Monoclinic NiS2F2 from first principles

The starting structure is a calculated one from the Alexandria database (agm005964402).

VASP relaxed the cell in r2SCAN+rVV10, with PBE PAW potentials (F, S, Ni), a 520 eV cutoff, Gaussian smearing of 0.1 eV. That geometry also served for the hybrid HSE06 (VASP). A copy was also relaxed with rev-vdW-DF2 (VASP).

Computing times, on virtual CPUs of a shared Intel Xeon server
Method | k-points | One run
r2SCAN+rVV10 (VASP) | 14×14×5 | 7 min on 16 CPUs
rev-vdW-DF2 (VASP) | 14×14×5 | 2.6 min on 16 CPUs
OFR2 (VASP) | 14×14×5 | 2.4 min on 12 CPUs
HSE06 (VASP) | 12×12×4 | 59 min on 16 CPUs
One run is the wall time to compute the 5-atom cell from scratch, at fixed geometry with those k-points, plus any analysis of its bands, orbitals and charges, which differs between methods. HSE06 (VASP) takes its exact exchange from every second k-point along each axis.

A machine-learned potential finds that this structure, once disturbed, distorts and gains at least 182 meV per atom. r2SCAN+rVV10 tends to overstate a metal's moments. The formation energy's elemental references include the S8 molecule. HSE06 tends to make a metal's bands too wide and its moments too large, so a GGA is often nearer to measurement. The density of states is a broadened average over interpolated bands, and can be 20% or more from the value at the Fermi level itself. The spins were started parallel, and another order may lie lower.

The crystal is monoclinic (C2/m). Its primitive cell in extended XYZ format, in Å:
5
Lattice="3.2574 -1.5094 0.014 3.2574 1.5094 0.014 -0.5178 0 7.7357" pbc="T T T"
F 1.766 0 6.892
F 4.231 0 0.871
S 2.328 0 3.227
S 3.669 0 4.537
Ni 0 0 0

Property | Method and value
Formation energy (eV/atom) | r2SCAN+rVV10 gives −1.079, rev-vdW-DF2 gives −0.864
Spin moment per atom (μB) | r2SCAN+rVV10 gives 0.36, HSE06 gives 0.37, rev-vdW-DF2 gives 0.35
Volume per atom (Å³) | r2SCAN+rVV10 gives 15.22, rev-vdW-DF2 gives 15.39
Density of states at E_F (states/eV per atom) | r2SCAN+rVV10 gives 0.44, HSE06 gives 0.20, rev-vdW-DF2 gives 0.50

It has no band gap in r2SCAN+rVV10, and the states at the Fermi level are mainly Ni d and S p. It has none in HSE06 either. Local-orbital LDA in the program SIESTA has no result, as its relaxation didn't settle in 14 steps.